Relaxed structures: SrLaCo

Films of SrLaCo were cut with (001) or (100) faces. Each has the bulk's composition, and bare surfaces. Indices refer to the conventional cell of the ordered crystal (Cmcm). The in-plane lattice was held at the bulk's, and all atoms relaxed.

The (001) surface of SrLaCo (Cmcm), 9.8 Å film, relaxed in r2SCAN:
15
Lattice="12.7225 0.0442 0 -0.6528 3.9792 0 0 0 20.8624" pbc="T T F"
Sr 8.551 3.446 6.108
La 0.47 2.12 6.852
Co 11.148 3.872 7.986
Sr 4.376 0.718 8.13
Co 1.312 0.215 8.544
La 10.386 1.704 8.86
La 1.435 2.279 10.431
Sr 6.931 3.18 10.431
Co 11.761 3.973 10.431
La 10.386 1.704 12.003
Co 1.312 0.215 12.318
Sr 4.376 0.718 12.732
Co 11.148 3.872 12.876
La 0.47 2.12 14.01
Sr 8.551 3.446 14.754

The (001) surface of SrLaCo (Cmcm), 9.8 Å film, relaxed in PBEsol:
15
Lattice="12.0929 -0.0001 0 -0.634 3.8643 0 0 0 20.8624" pbc="T T F"
Sr 8.023 3.3 6.16
La 0.46 2.06 6.844
Co 10.559 3.717 7.934
Sr 4.246 0.697 7.96
Co 1.317 0.216 8.588
La 9.801 1.608 8.89
La 1.478 2.227 10.431
Sr 6.494 3.05 10.431
Co 11.129 3.81 10.431
La 9.801 1.608 11.973
Co 1.317 0.216 12.274
Sr 4.246 0.697 12.902
Co 10.559 3.717 12.928
La 0.46 2.06 14.018
Sr 8.023 3.3 14.703

The (100) surface of SrLaCo (Cmcm), 7.8 Å film, spin-polarized, relaxed in r2SCAN:
24
Lattice="25.1235 0 0 0 3.9903 0 0 0 18.874" pbc="T T F"
La 1.619 0.998 5.719
La 23.504 2.993 5.719
Sr 9.058 0.998 6.747
Sr 16.066 2.993 6.747
Co 24.106 0.998 7.191
Co 1.017 2.993 7.191
Co 12.041 0.998 7.679
Co 13.083 2.993 7.679
Sr 20.274 0.998 7.91
Sr 4.85 2.993 7.91
La 1.545 0.998 9.225
La 23.579 2.993 9.225
La 14.107 0.998 9.649
La 11.017 2.993 9.649
Sr 7.712 0.998 10.964
Sr 17.411 2.993 10.964
Co 24.602 0.998 11.195
Co 0.521 2.993 11.195
Co 11.544 0.998 11.683
Co 13.579 2.993 11.683
Sr 21.62 0.998 12.127
Sr 3.504 2.993 12.127
La 14.181 0.998 13.155
La 10.942 2.993 13.155
